Relaxed structures: YSc2In2N5

Films of YSc2In2N5 with (110) faces were cut to different thicknesses. Each has the bulk's composition, and bare surfaces. The in-plane lattice was held at the bulk's, and all atoms relaxed.

The (110) surface of YSc2In2N5 (I4mm), 4.7 Å film, relaxed in PBE (Quantum ESPRESSO):
20
Lattice="11.9392 0.0012 0 -0.9179 4.5897 0 0 0 15.3433" pbc="T T F"
Y 4.127 3.212 6.449
N 9.201 1.84 6.467
N 1.735 2.734 6.482
In 8.721 4.131 6.53
In 2.238 0.448 6.555
N 4.726 0.945 6.58
Sc 6.963 1.393 6.631
Sc 11.417 2.283 6.607
N 6.47 3.681 6.615
N 10.988 4.584 6.638
N 6.929 1.386 8.728
N 11.447 2.289 8.706
Sc 6.504 3.687 8.713
Sc 10.958 4.578 8.736
In 9.18 1.836 8.814
In 1.779 2.742 8.788
N 4.267 3.24 8.764
N 2.194 0.439 8.861
Y 4.586 0.917 8.894
N 8.742 4.135 8.876

The (110) surface of YSc2In2N5 (I4mm), 7.0 Å film, relaxed in PBE (Quantum ESPRESSO):
30
Lattice="11.9392 0.0012 0 -0.9179 4.5897 0 0 0 17.6867" pbc="T T F"
Y 4.17 3.221 6.426
In 2.181 0.436 6.513
N 4.801 0.96 6.493
N 9.218 1.844 6.515
N 1.739 2.734 6.518
In 8.708 4.128 6.523
N 6.477 3.682 6.624
N 10.987 4.584 6.643
Sc 6.946 1.389 6.667
Sc 11.409 2.282 6.679
N 2.203 0.441 8.843
Y 4.535 0.907 8.843
N 6.902 1.38 8.843
In 9.165 1.833 8.843
N 11.455 2.291 8.843
In 1.823 2.751 8.843
N 4.229 3.232 8.843
Sc 6.485 3.684 8.843
N 8.738 4.134 8.843
Sc 10.954 4.578 8.843
Sc 6.946 1.389 11.02
Sc 11.409 2.282 11.008
N 10.987 4.584 11.043
N 6.477 3.682 11.063
In 2.181 0.436 11.174
N 4.801 0.96 11.194
N 9.218 1.844 11.172
N 1.739 2.734 11.169
In 8.708 4.128 11.164
Y 4.17 3.221 11.261

The (110) surface of YSc2In2N5 (I4mm), 9.4 Å film, relaxed in PBE (Quantum ESPRESSO):
40
Lattice="11.9392 0.0012 0 -0.9179 4.5897 0 0 0 20.03" pbc="T T F"
Y 4.179 3.222 6.394
In 2.175 0.435 6.511
N 4.803 0.96 6.477
N 9.22 1.844 6.526
N 1.735 2.734 6.495
In 8.717 4.13 6.546
N 6.494 3.685 6.648
Sc 6.961 1.392 6.678
Sc 11.405 2.281 6.709
N 10.98 4.583 6.699
Y 4.556 0.911 8.813
N 6.895 1.379 8.841
In 1.804 2.748 8.81
N 4.237 3.234 8.77
Sc 6.471 3.681 8.85
N 2.209 0.442 8.859
In 9.16 1.832 8.853
N 11.467 2.293 8.851
N 8.734 4.134 8.891
Sc 10.971 4.581 8.888
N 9.193 1.839 11.139
Sc 11.43 2.286 11.142
In 2.263 0.453 11.22
Sc 6.93 1.386 11.18
N 1.75 2.737 11.171
Y 4.097 3.206 11.217
N 6.436 3.674 11.189
In 8.701 4.127 11.177
N 11.008 4.588 11.179
N 4.696 0.939 11.26
N 11.439 2.288 13.331
Sc 10.946 4.576 13.321
N 6.953 1.39 13.382
Sc 6.502 3.687 13.352
N 2.194 0.439 13.535
In 9.176 1.835 13.484
In 1.716 2.73 13.519
N 8.761 4.139 13.504
Y 4.638 0.928 13.636
N 4.344 3.255 13.553
